Relaxed structures: Ca4Bi2O

In Ca4Bi2O, a fraction x of the Bi atoms was replaced by As. Every composition used one cell of 14 atoms with 4 of these sites, and the atoms and the lattice relaxed.

Ca8Bi3AsO2 (Amm2), relaxed in PBEsol (VASP):
{"group": "Amm2", "cell": {"a": 6.562, "b": 6.561, "c": 16.308}, "sites": [["As", "2a", 0, 0, 0.3695], ["Bi", "2a", 0, 0, 0.6414], ["Bi", "2b", 0.5, 0, 0.1406], ["Bi", "2b", 0.5, 0, 0.8567], ["Ca", "2a", 0, 0, 0.1887], ["Ca", "2a", 0, 0, 0.8387], ["Ca", "2b", 0.5, 0, 0.34], ["Ca", "2b", 0.5, 0, 0.6641], ["Ca", "8f", 0.2456, 0.2489, 0.4968], ["O", "2a", 0, 0, 0.9823], ["O", "2b", 0.5, 0, 0.491]]}

Ca4BiAsO (Cmcm), relaxed in PBEsol (VASP):
{"group": "Cmcm", "cell": {"a": 6.487, "b": 15.967, "c": 6.517}, "sites": [["As", "4c", 0, 0.1169, 0.25], ["Bi", "4c", 0, 0.3941, 0.25], ["Ca", "4c", 0, 0.0707, 0.75], ["Ca", "4c", 0, 0.4096, 0.75], ["Ca", "8d", 0.25, 0.25, 0], ["O", "4c", 0, 0.2579, 0.75]]}

Ca8BiAs3O2 (Amm2), relaxed in PBEsol (VASP):
{"group": "Amm2", "cell": {"a": 6.432, "b": 6.43, "c": 15.709}, "sites": [["As", "2a", 0, 0, 0.6349], ["As", "2b", 0.5, 0, 0.1359], ["As", "2b", 0.5, 0, 0.8642], ["Bi", "2a", 0, 0, 0.3575], ["Ca", "2a", 0, 0, 0.1604], ["Ca", "2a", 0, 0, 0.822], ["Ca", "2b", 0.5, 0, 0.3214], ["Ca", "2b", 0.5, 0, 0.6696], ["Ca", "8f", 0.2539, 0.2478, 0.0027], ["O", "2a", 0, 0, 0.0101], ["O", "2b", 0.5, 0, 0.5129]]}

Ca4As2O (I4/mmm), relaxed in r2SCAN (VASP):
{"group": "I4/mmm", "cell": {"a": 4.547, "c": 15.406}, "sites": [["As", "4e", 0, 0, 0.363], ["Ca", "4c", 0, 0.5, 0], ["Ca", "4e", 0, 0, 0.1713], ["O", "2a", 0, 0, 0]]}
